Relaxed structures: GaBNP

Biaxial strain was applied to GaBNP in the (0001) plane. Positive strain is tensile. Indices refer to the conventional cell of the ordered crystal (P3m1). The atoms and the rest of the lattice relaxed, so that the only stress is the imposed one.

GaBNP (P3m1), relaxed in PBEsol (VASP):
{"group": "P3m1", "cell": {"a": 3.179, "c": 5.35}, "sites": [["B", "1a", 0, 0, 0.4583], ["Ga", "1b", "1/3", "2/3", 0.033], ["N", "1a", 0, 0, 0.1635], ["P", "1b", "1/3", "2/3", 0.5952]]}

GaBNP (P3m1), relaxed in BLYP (Quantum ESPRESSO):
{"group": "P3m1", "cell": {"a": 3.251, "c": 5.454}, "sites": [["B", "1a", 0, 0, 0.4585], ["Ga", "1b", "1/3", "2/3", 0.0325], ["N", "1a", 0, 0, 0.1657], ["P", "1b", "1/3", "2/3", 0.5933]]}

GaBNP (P3m1), relaxed in LAK (VASP):
{"group": "P3m1", "cell": {"a": 3.219, "c": 5.396}, "sites": [["B", "1a", 0, 0, 0.4586], ["Ga", "1b", "1/3", "2/3", 0.0346], ["N", "1a", 0, 0, 0.1629], ["P", "1b", "1/3", "2/3", 0.5939]]}

GaBNP (P3m1), -1.2% biaxial strain in the (0001) plane, relaxed in PBEsol (VASP):
{"group": "P3m1", "cell": {"a": 3.14, "c": 5.365}, "sites": [["B", "1a", 0, 0, 0.458], ["Ga", "1b", "1/3", "2/3", 0.0318], ["N", "1a", 0, 0, 0.1645], ["P", "1b", "1/3", "2/3", 0.5957]]}

GaBNP (P3m1), -1.2% biaxial strain in the (0001) plane, relaxed in LAK (VASP):
{"group": "P3m1", "cell": {"a": 3.181, "c": 5.404}, "sites": [["B", "1a", 0, 0, 0.459], ["Ga", "1b", "1/3", "2/3", 0.0325], ["N", "1a", 0, 0, 0.1641], ["P", "1b", "1/3", "2/3", 0.5943]]}

GaBNP (P3m1), -2.4% biaxial strain in the (0001) plane, relaxed in PBEsol (VASP):
{"group": "P3m1", "cell": {"a": 3.102, "c": 5.38}, "sites": [["B", "1a", 0, 0, 0.4577], ["Ga", "1b", "1/3", "2/3", 0.0306], ["N", "1a", 0, 0, 0.1656], ["P", "1b", "1/3", "2/3", 0.5962]]}

GaBNP (P3m1), -2.4% biaxial strain in the (0001) plane, relaxed in LAK (VASP):
{"group": "P3m1", "cell": {"a": 3.142, "c": 5.421}, "sites": [["B", "1a", 0, 0, 0.4588], ["Ga", "1b", "1/3", "2/3", 0.0314], ["N", "1a", 0, 0, 0.1653], ["P", "1b", "1/3", "2/3", 0.5946]]}

GaBNP (P3m1), -3.6% biaxial strain in the (0001) plane, relaxed in PBEsol (VASP):
{"group": "P3m1", "cell": {"a": 3.064, "c": 5.397}, "sites": [["B", "1a", 0, 0, 0.4572], ["Ga", "1b", "1/3", "2/3", 0.0292], ["N", "1a", 0, 0, 0.1668], ["P", "1b", "1/3", "2/3", 0.5967]]}

GaBNP (P3m1), -3.6% biaxial strain in the (0001) plane, relaxed in BLYP (Quantum ESPRESSO):
{"group": "P3m1", "cell": {"a": 3.134, "c": 5.49}, "sites": [["B", "1a", 0, 0, 0.4583], ["Ga", "1b", "1/3", "2/3", 0.0295], ["N", "1a", 0, 0, 0.168], ["P", "1b", "1/3", "2/3", 0.5942]]}

GaBNP (P3m1), -3.6% biaxial strain in the (0001) plane, relaxed in LAK (VASP):
{"group": "P3m1", "cell": {"a": 3.103, "c": 5.436}, "sites": [["B", "1a", 0, 0, 0.4582], ["Ga", "1b", "1/3", "2/3", 0.0308], ["N", "1a", 0, 0, 0.1662], ["P", "1b", "1/3", "2/3", 0.5948]]}

GaBNP (P3m1), -3.6% biaxial strain in the (0001) plane, other dimensions held, relaxed in PBEsol (VASP):
{"group": "P3m1", "cell": {"a": 3.064, "c": 5.35}, "sites": [["B", "1a", 0, 0, 0.4578], ["Ga", "1b", "1/3", "2/3", 0.0292], ["N", "1a", 0, 0, 0.166], ["P", "1b", "1/3", "2/3", 0.597]]}

GaBNP (P3m1), -3.6% biaxial strain in the (0001) plane, other dimensions held, relaxed in LAK (VASP):
{"group": "P3m1", "cell": {"a": 3.103, "c": 5.395}, "sites": [["B", "1a", 0, 0, 0.4587], ["Ga", "1b", "1/3", "2/3", 0.0305], ["N", "1a", 0, 0, 0.1656], ["P", "1b", "1/3", "2/3", 0.5951]]}
